Relaxed structures: Cd2HgZn3S6

In Cd2HgZn3S6, one S atom in 18 (next to 1 Hg and 3 Zn) was replaced by Cl, As or Sb. All runs used one cell of 36 atoms, in which the atoms and the lattice relaxed.

Cl substituting for S (next to 1 Hg and 3 Zn) in Cd2HgZn3S6 (P3m1), 1 in 18, spin-polarized, relaxed in r2SCAN:
{"group": "P31m", "cell": {"a": 6.919, "c": 20.032}, "sites": [["Cd", "1a", 0, 0, 0.0055], ["Cd", "2b", "1/3", "2/3", 0.0046], ["Cd", "3c", 0, 0.3323, 0.8292], ["Cl", "1a", 0, 0, 0.3569], ["Hg", "1a", 0, 0, 0.5362], ["Hg", "2b", "1/3", "2/3", 0.4896], ["S", "1a", 0, 0, 0.8799], ["S", "2b", "1/3", "2/3", 0.3598], ["S", "2b", "1/3", "2/3", 0.879], ["S", "3c", 0, 0.3297, 0.7027], ["S", "3c", 0, 0.3338, 0.0547], ["S", "3c", 0, 0.6497, 0.5511], ["S", "3c", 0, 0.6678, 0.2057], ["Zn", "3c", 0, 0.3347, 0.17], ["Zn", "3c", 0, 0.6423, 0.3205], ["Zn", "3c", 0, 0.6593, 0.668]]}

Cl substituting for S (next to 1 Hg and 3 Zn) in Cd2HgZn3S6 (P3m1), 1 in 18, spin-polarized, relaxed in PBEsol:
{"group": "P31m", "cell": {"a": 6.883, "c": 19.745}, "sites": [["Cd", "1a", 0, 0, 0.0056], ["Cd", "2b", "1/3", "2/3", 0.0048], ["Cd", "3c", 0, 0.3324, 0.8292], ["Cl", "1a", 0, 0, 0.3589], ["Hg", "1a", 0, 0, 0.533], ["Hg", "2b", "1/3", "2/3", 0.4899], ["S", "1a", 0, 0, 0.8791], ["S", "2b", "1/3", "2/3", 0.3617], ["S", "2b", "1/3", "2/3", 0.8782], ["S", "3c", 0, 0.3297, 0.7014], ["S", "3c", 0, 0.3338, 0.0546], ["S", "3c", 0, 0.6499, 0.549], ["S", "3c", 0, 0.6678, 0.2063], ["Zn", "3c", 0, 0.3346, 0.1711], ["Zn", "3c", 0, 0.6453, 0.3222], ["Zn", "3c", 0, 0.6599, 0.6676]]}

As substituting for S (next to 1 Hg and 3 Zn) in Cd2HgZn3S6 (P3m1), 1 in 18, spin-polarized, relaxed in r2SCAN:
{"group": "P31m", "cell": {"a": 6.874, "c": 19.864}, "sites": [["As", "1a", 0, 0, 0.3605], ["Cd", "1a", 0, 0, 0.0053], ["Cd", "2b", "1/3", "2/3", 0.0067], ["Cd", "3c", 0, 0.3342, 0.8283], ["Hg", "1a", 0, 0, 0.4849], ["Hg", "2b", "1/3", "2/3", 0.4943], ["S", "1a", 0, 0, 0.8787], ["S", "2b", "1/3", "2/3", 0.3659], ["S", "2b", "1/3", "2/3", 0.8797], ["S", "3c", 0, 0.3321, 0.0567], ["S", "3c", 0, 0.3332, 0.7008], ["S", "3c", 0, 0.6631, 0.209], ["S", "3c", 0, 0.6705, 0.5485], ["Zn", "3c", 0, 0.3311, 0.1736], ["Zn", "3c", 0, 0.6576, 0.3271], ["Zn", "3c", 0, 0.6661, 0.6652]]}

As substituting for S (next to 1 Hg and 3 Zn) in Cd2HgZn3S6 (P3m1), 1 in 18, spin-polarized, relaxed in PBEsol:
{"group": "P31m", "cell": {"a": 6.831, "c": 19.656}, "sites": [["As", "1a", 0, 0, 0.361], ["Cd", "1a", 0, 0, 0.0053], ["Cd", "2b", "1/3", "2/3", 0.0066], ["Cd", "3c", 0, 0.334, 0.8283], ["Hg", "1a", 0, 0, 0.4868], ["Hg", "2b", "1/3", "2/3", 0.494], ["S", "1a", 0, 0, 0.8785], ["S", "2b", "1/3", "2/3", 0.3659], ["S", "2b", "1/3", "2/3", 0.8793], ["S", "3c", 0, 0.3322, 0.0562], ["S", "3c", 0, 0.333, 0.7007], ["S", "3c", 0, 0.6633, 0.2088], ["S", "3c", 0, 0.6693, 0.548], ["Zn", "3c", 0, 0.3311, 0.1739], ["Zn", "3c", 0, 0.658, 0.3277], ["Zn", "3c", 0, 0.6658, 0.6653]]}

Sb substituting for S (next to 1 Hg and 3 Zn) in Cd2HgZn3S6 (P3m1), 1 in 18, spin-polarized, relaxed in r2SCAN:
{"group": "P31m", "cell": {"a": 6.914, "c": 19.922}, "sites": [["Cd", "1a", 0, 0, 0.0043], ["Cd", "2b", "1/3", "2/3", 0.0061], ["Cd", "3c", 0, 0.3341, 0.8289], ["Hg", "1a", 0, 0, 0.4947], ["Hg", "2b", "1/3", "2/3", 0.4957], ["S", "1a", 0, 0, 0.8783], ["S", "2b", "1/3", "2/3", 0.3656], ["S", "2b", "1/3", "2/3", 0.8795], ["S", "3c", 0, 0.3316, 0.0551], ["S", "3c", 0, 0.3319, 0.7019], ["S", "3c", 0, 0.6614, 0.2066], ["S", "3c", 0, 0.6644, 0.5506], ["Sb", "1a", 0, 0, 0.3629], ["Zn", "3c", 0, 0.3309, 0.1715], ["Zn", "3c", 0, 0.64, 0.324], ["Zn", "3c", 0, 0.6641, 0.6668]]}

Sb substituting for S (next to 1 Hg and 3 Zn) in Cd2HgZn3S6 (P3m1), 1 in 18, spin-polarized, relaxed in PBEsol:
{"group": "P31m", "cell": {"a": 6.864, "c": 19.738}, "sites": [["Cd", "1a", 0, 0, 0.0041], ["Cd", "2b", "1/3", "2/3", 0.006], ["Cd", "3c", 0, 0.3341, 0.8289], ["Hg", "1a", 0, 0, 0.496], ["Hg", "2b", "1/3", "2/3", 0.4955], ["S", "1a", 0, 0, 0.8781], ["S", "2b", "1/3", "2/3", 0.3661], ["S", "2b", "1/3", "2/3", 0.8792], ["S", "3c", 0, 0.3316, 0.0547], ["S", "3c", 0, 0.3317, 0.7018], ["S", "3c", 0, 0.6614, 0.2065], ["S", "3c", 0, 0.6639, 0.5503], ["Sb", "1a", 0, 0, 0.3632], ["Zn", "3c", 0, 0.3306, 0.1716], ["Zn", "3c", 0, 0.6399, 0.3242], ["Zn", "3c", 0, 0.664, 0.6671]]}
